Crystal record: Li4Mn4PAs3 (Amm2)

Li4Mn4PAs3 was derived from Li4Fe4PAs3 (Amm2; itself made from LiFeAs by substitution) by replacing Fe by Mn.

The geometry is from PBEsol (VASP, 520 eV cutoff) under symmetry constraints. Values from the machine-learned potential MACE-MPA-0 follow a separate relaxation.

Computing times, on virtual CPUs of a shared server
Method | k-points | One run
PBEsol (VASP) | 8×5×5 | 2.4 min on 12 CPUs
MACE-MPA-0 | n/a | under 1 s on 1 CPU
One run is the wall time to compute the 12-atom cell from scratch, at fixed geometry with those k-points, plus any analysis of its bands, orbitals and charges, which differs between methods.

The density of states is a broadened average over interpolated bands, and can be 20% or more from the value at the Fermi level itself. The formation energy's elemental references include antiferromagnetic fcc Mn and orthorhombic P. The spins were started parallel, and another order may lie lower.

Formation energy (eV/atom): PBEsol gives −0.523, MACE-MPA-0 gives −0.538
Spin moment per atom (μB): PBEsol gives 0.50
Volume per atom (Å³): PBEsol gives 14.04, MACE-MPA-0 gives 14.64
Bulk modulus (GPa): MACE-MPA-0 gives 69
Density of states within 0.4 eV of E_F (states/eV per atom): PBEsol gives 0.48

It has no band gap in PBEsol, and the states at the Fermi level are mainly Mn d.

At 0 K, MACE-MPA-0 finds no imaginary vibration in a supercell of 24 atoms.

data_Li4Mn4PAs3
_symmetry_space_group_name_H-M 'Amm2'
_symmetry_Int_Tables_number 38
_cell_length_a 3.659
_cell_length_b 7.303
_cell_length_c 12.61
_cell_angle_alpha 90
_cell_angle_beta 90
_cell_angle_gamma 90
loop_
_atom_site_label
_atom_site_fract_x
_atom_site_fract_y
_atom_site_fract_z
Li1 0.5 0 0.5805
Li2 0 0.2617 0.4211
Li3 0.5 0 0.0739
P1 0.5 0 0.86
Mn1 0 0 0.7519
Mn2 0.5 0.2506 0.252
Mn3 0 0 0.2526
As1 0 0.2491 0.1304
As2 0.5 0 0.3739